Tetragonal MgCuGa from first principles

MgCuGa was derived from MgPdGa (I4mm) by replacing Pd by Cu.

Our DFT code relaxed the cell in r2SCAN, with our DFT code's soft PAW datasets, plane waves to 500 eV, Gaussian smearing of 0.1 eV. A copy was also relaxed with PBEsol (our DFT code).

Computing times, on virtual CPUs of a shared AMD EPYC server
Method | k-points | One run
r2SCAN (our DFT code) | 12×12×12 | 33 s on 1 CPU
r2SCAN (VASP) | 12×12×12 | not given
PBEsol (our DFT code) | 12×12×12 | 32 s on 1 CPU
SCAN+rVV10 (VASP) | 12×12×12 | not given
SCAN (VASP) | 12×12×12 | not given
HSE06 (our DFT code) | 10×10×10 | 73 s on 4 CPUs
HSEsol (our DFT code) | 10×10×10 | 69 s on 4 CPUs
RPA@r2SCAN (VASP) | n/a | not given
One run is the wall time to compute the 3-atom cell from scratch, at fixed geometry with those k-points, plus any analysis of its bands, orbitals and charges, which differs between methods. The RPA's time for a cell covers about twenty starts of its program, on the primitive cell and several k-meshes, which count as one run.

A machine-learned potential finds that this structure, once disturbed, distorts and gains at least 8 meV per atom. The plasma energy is the unscreened one, from the bands' slopes on the Fermi surface, which was sampled on a fine grid of its own, and not on the k-mesh. It is not the plasmon's energy, which is shifted by transitions between bands. Among metals that have been measured, Drude fits to optical data mostly come within 10% of such values for simple and noble metals. They are up to about 40% lower for transition metals and their compounds, and lower still for strongly correlated ones. The mean over directions is a root mean square. The product ρλ of resistivity and mean free path follows from the Fermi surface alone, which was sampled on a fine grid of its own, and not on the k-mesh. It assumes one mean free path λ for all electrons, and gives neither ρ nor λ by itself. The smaller it is, the less resistivity a thin film's or wire's surfaces add. As a guide to real films it is rough: among metals that have been measured, fits to resistivity against thickness match it for some, and are larger for most, at times tenfold. The mean over directions is a harmonic one.

Method | Formation energy (eV/atom) | Volume per atom (Å³) | Drude plasma energy (mean over directions), in eV | Resistivity times mean free path, ρλ (mean over directions), in 10⁻¹⁶ Ω m²
r2SCAN | −0.079 | 15.61 | 7.85 | 9.64
PBEsol | −0.097 | 15.53 | 7.94 | 9.18

It has no band gap in r2SCAN. It has none in HSE06 or HSEsol either.

At 0 K, the machine-learned potential MACE-MPA-0 finds a vibration that is very soft or unstable. The RPA's numerical error is about 5 meV per atom in a crystal with a clear gap and 15 in one without, or at times three times that, so it doesn't resolve smaller differences. In RPA@r2SCAN (VASP), at the r2SCAN geometry, this crystal's formation energy from the elements is −0.083 eV/atom.

Tetragonal, I4mm (No. 107), with a = 3.144 Å, c = 9.478 Å
Mg 2a (0, 0, 0.001)
Ga 2a (0, 0, 0.307)
Cu 2a (0, 0, 0.678)